Relaxed structures: Pd3Ni4

Films of Pd3Ni4 with (11-20) faces were cut to different thicknesses. Each has the bulk's composition, and bare surfaces. Indices refer to the conventional cell of the ordered crystal (R3m). On the cubic axes of the simpler crystal in which Ni and Pd aren't told apart, (11-20) is of the type {110}. The in-plane lattice was held at the bulk's, and all atoms relaxed.

Pd3Ni4 (R3m), spin-polarized, relaxed in r2SCAN:
{"group": "R3m", "cell": {"a": 2.649, "c": 43.915}, "sites": [["Ni", "3a", 0, 0, 0.2894], ["Ni", "3a", 0, 0, 0.7091], ["Ni", "3a", 0, 0, 0.8591], ["Ni", "3a", 0, 0, 0.9994], ["Pd", "3a", 0, 0, 0.145], ["Pd", "3a", 0, 0, 0.424], ["Pd", "3a", 0, 0, 0.574]]}

The (11-20) surface of Pd3Ni4 (R3m), 3.9 Å film, spin-polarized, relaxed in r2SCAN:
21
Lattice="14.7188 -0.0068 0 -0.4747 4.5639 0 0 0 15.6239" pbc="T T F"
Pd 10.713 0.211 6.444
Pd 8.074 1.69 6.443
Pd 3.705 4.258 6.453
Ni 1.859 1.006 6.691
Ni -0.212 2.3 6.701
Ni 5.956 3.018 6.671
Ni 12.385 3.48 6.694
Ni 6.151 0.698 7.812
Ni 12.666 1.229 7.812
Pd 3.918 1.973 7.812
Pd 10.344 2.461 7.812
Ni 1.683 3.316 7.812
Pd 7.988 4.003 7.812
Ni -0.462 4.538 7.812
Ni 1.859 1.006 8.932
Ni -0.212 2.3 8.923
Ni 12.385 3.48 8.93
Ni 5.956 3.018 8.953
Pd 10.713 0.211 9.179
Pd 8.074 1.69 9.181
Pd 3.705 4.258 9.171

The (11-20) surface of Pd3Ni4 (R3m), 3.9 Å film, spin-polarized, relaxed in PBEsol:
21
Lattice="14.6404 -0.0007 0 -0.4703 4.5215 0 0 0 15.6239" pbc="T T F"
Pd 10.618 0.238 6.451
Pd 8.072 1.647 6.453
Pd 3.678 4.26 6.472
Ni 1.859 1 6.693
Ni -0.217 2.241 6.711
Ni 5.923 2.982 6.684
Ni 12.341 3.459 6.697
Ni 6.135 0.7 7.812
Ni 12.552 1.199 7.812
Pd 3.889 1.995 7.812
Pd 10.285 2.477 7.812
Ni 1.671 3.282 7.812
Pd 7.959 3.933 7.812
Ni -0.448 4.495 7.812
Ni 1.859 1 8.931
Ni -0.217 2.241 8.913
Ni 5.923 2.982 8.939
Ni 12.341 3.459 8.927
Pd 10.618 0.238 9.173
Pd 8.072 1.647 9.171
Pd 3.678 4.26 9.152

The (11-20) surface of Pd3Ni4 (R3m), 5.2 Å film, spin-polarized, relaxed in r2SCAN:
28
Lattice="14.7188 -0.0068 0 -0.4747 4.5639 0 0 0 16.9359" pbc="T T F"
Pd 10.678 0.217 6.372
Pd 8.103 1.655 6.367
Pd 3.707 4.284 6.407
Ni 5.941 2.969 6.635
Ni 1.888 1.017 6.776
Ni -0.214 2.273 6.809
Ni 12.423 3.488 6.778
Pd 10.35 2.481 7.737
Ni 1.681 3.344 7.742
Pd 7.931 3.937 7.734
Ni 0.017 0.036 7.773
Ni 6.202 0.699 7.769
Ni 12.571 1.219 7.796
Pd 3.948 2.005 7.772
Ni 12.334 3.501 9.14
Pd 10.588 0.199 9.199
Ni 1.919 1.062 9.194
Pd 8.168 1.655 9.202
Ni -0.22 2.318 9.163
Ni 5.965 2.981 9.167
Pd 3.71 4.286 9.164
Ni -0.452 4.554 10.127
Ni 12.661 1.206 10.157
Ni 1.651 3.299 10.16
Ni 6.178 0.687 10.301
Pd 3.945 2.002 10.529
Pd 10.441 2.499 10.563
Pd 7.866 3.937 10.569

The (11-20) surface of Pd3Ni4 (R3m), 5.2 Å film, spin-polarized, relaxed in PBEsol:
28
Lattice="14.6404 -0.0007 0 -0.4703 4.5215 0 0 0 16.9359" pbc="T T F"
Pd 10.61 0.235 6.402
Pd 8.084 1.663 6.399
Pd 3.674 4.255 6.431
Ni 1.863 1.009 6.814
Ni -0.223 2.234 6.804
Ni 5.911 2.965 6.765
Ni 12.353 3.465 6.798
Pd 10.302 2.48 7.748
Ni 6.161 0.7 7.769
Ni 12.537 1.182 7.778
Pd 3.904 1.99 7.775
Ni 1.664 3.29 7.755
Pd 7.926 3.942 7.753
Ni -0.451 4.499 7.81
Ni -0.215 2.238 9.126
Pd 10.537 0.219 9.188
Ni 1.899 1.029 9.181
Pd 8.161 1.682 9.183
Ni 5.925 2.961 9.167
Ni 12.302 3.443 9.158
Pd 3.669 4.251 9.161
Ni 12.588 1.204 10.138
Ni 1.628 3.27 10.122
Ni -0.459 4.494 10.132
Ni 6.146 0.704 10.171
Pd 3.909 1.994 10.505
Pd 10.375 2.496 10.534
Pd 7.849 3.924 10.537

The (11-20) surface of Pd3Ni4 (R3m), 6.6 Å film, spin-polarized, relaxed in r2SCAN:
35
Lattice="14.7188 -0.0068 0 -0.4747 4.5639 0 0 0 18.2479" pbc="T T F"
Pd 10.74 0.287 6.394
Pd 8.087 1.641 6.372
Pd 3.687 4.255 6.414
Ni 5.925 2.952 6.644
Ni 1.857 0.97 6.756
Ni -0.199 2.245 6.812
Ni 12.469 3.523 6.753
Pd 3.905 1.971 7.72
Pd 10.373 2.545 7.685
Pd 7.952 3.932 7.677
Ni 6.178 0.679 7.774
Ni 1.675 3.31 7.835
Ni 0.013 0.005 7.864
Ni 12.608 1.269 7.856
Pd 10.592 0.263 9.124
Ni 1.867 1.034 9.124
Pd 8.132 1.627 9.124
Ni -0.209 2.349 9.124
Ni 5.979 2.979 9.124
Ni 12.332 3.508 9.124
Pd 3.722 4.27 9.124
Ni 0.013 0.005 10.383
Ni 12.608 1.269 10.392
Ni 1.675 3.31 10.413
Ni 6.178 0.679 10.474
Pd 3.905 1.971 10.527
Pd 10.373 2.545 10.563
Pd 7.952 3.932 10.571
Ni -0.199 2.245 11.435
Ni 1.857 0.97 11.492
Ni 12.469 3.523 11.495
Ni 5.925 2.952 11.603
Pd 3.687 4.255 11.834
Pd 10.74 0.287 11.854
Pd 8.087 1.641 11.876

The (11-20) surface of Pd3Ni4 (R3m), 6.6 Å film, spin-polarized, relaxed in PBEsol:
35
Lattice="14.6404 -0.0007 0 -0.4703 4.5215 0 0 0 18.2479" pbc="T T F"
Pd 10.657 0.28 6.418
Pd 8.072 1.643 6.407
Pd 3.639 4.222 6.448
Ni 1.838 0.978 6.795
Ni -0.212 2.247 6.822
Ni 5.902 2.947 6.756
Ni 12.377 3.504 6.792
Pd 3.893 1.963 7.739
Pd 10.298 2.522 7.709
Pd 7.941 3.921 7.703
Ni 6.14 0.673 7.783
Ni 12.563 1.241 7.846
Ni 1.658 3.259 7.851
Ni -0.452 4.504 7.882
Pd 10.566 0.274 9.124
Ni 1.881 0.989 9.124
Pd 8.106 1.639 9.124
Ni -0.214 2.25 9.124
Ni 5.933 2.965 9.124
Ni 12.312 3.48 9.124
Pd 3.692 4.231 9.124
Ni 12.563 1.241 10.401
Ni 1.658 3.259 10.397
Ni -0.452 4.504 10.366
Ni 6.14 0.673 10.465
Pd 3.893 1.963 10.509
Pd 10.298 2.522 10.539
Pd 7.941 3.921 10.545
Ni -0.212 2.247 11.426
Ni 1.838 0.978 11.453
Ni 5.902 2.947 11.492
Ni 12.377 3.504 11.456
Pd 10.657 0.28 11.83
Pd 8.072 1.643 11.841
Pd 3.639 4.222 11.8
